La2Al3In (Pmm2)

La2Al3In was built from La2Al3Pb (Pmm2; itself made from La2Al3Sn by substitution) by replacing Pb by In.

How was it computed?
We optimised the atoms and lattice with plane-wave PBEsol in our DFT code, keeping the symmetry. For comparison we relaxed it with the machine-learned potential PET-OMat-S, r2SCAN (our DFT code) and LDA (VASP).

Computing times, on virtual CPUs of a shared Intel Xeon (Granite Rapids) server
Method | k-points | One run
PBEsol (our DFT code) | 9×8×5 | 74 s on 1 CPU
LDA (VASP) | 9×8×5 | not given
r2SCAN (our DFT code) | 9×8×5 | 3.8 min on 1 CPU
PET-OMat-S | n/a | under 1 s on 1 CPU
One run is the wall time to compute the 6-atom cell from scratch, at fixed geometry with those k-points, plus any analysis of its bands, orbitals and charges, which differs between methods.

The density of states is a broadened average over interpolated bands, and can be 20% or more from the value at the Fermi level itself.

What does the calculation predict?
Property | Method and value
Formation energy (eV/atom) | PBEsol gives −0.474, PET-OMat-S gives −0.470, r2SCAN gives −0.539, LDA gives −0.484
Volume per atom (Å³) | PBEsol gives 24.30, PET-OMat-S gives 25.35, r2SCAN gives 25.43, LDA gives 23.75
Bulk modulus (GPa) | PBEsol gives 65, PET-OMat-S gives 53
Density of states at E_F (states/eV per atom) | PBEsol gives 0.54, r2SCAN gives 0.51, LDA gives 0.54
Shear modulus (GPa) | PBEsol gives 46, PET-OMat-S gives 35
Highest phonon at Γ (cm⁻¹) | PBEsol gives 313, PET-OMat-S gives 313

It has no band gap in PBEsol.

What is known of its stability?
At 0 K, PBEsol finds no imaginary vibration at the zone centre, though PET-OMat-S finds it unstable, with imaginary vibration in a supercell of 24 atoms (down to 71i cm⁻¹).

Where are the atoms?
The crystal is orthorhombic, Pmm2 (No. 25), with a = 3.798 Å, b = 4.702 Å, c = 8.162 Å. Its sites are Al 1c (1/2, 0, 0.833), 1c (1/2, 0, 0.160), 1d (1/2, 1/2, 0.673); La 1b (0, 1/2, 0.994), 1a (0, 0, 0.507); In 1d (1/2, 1/2, 0.334).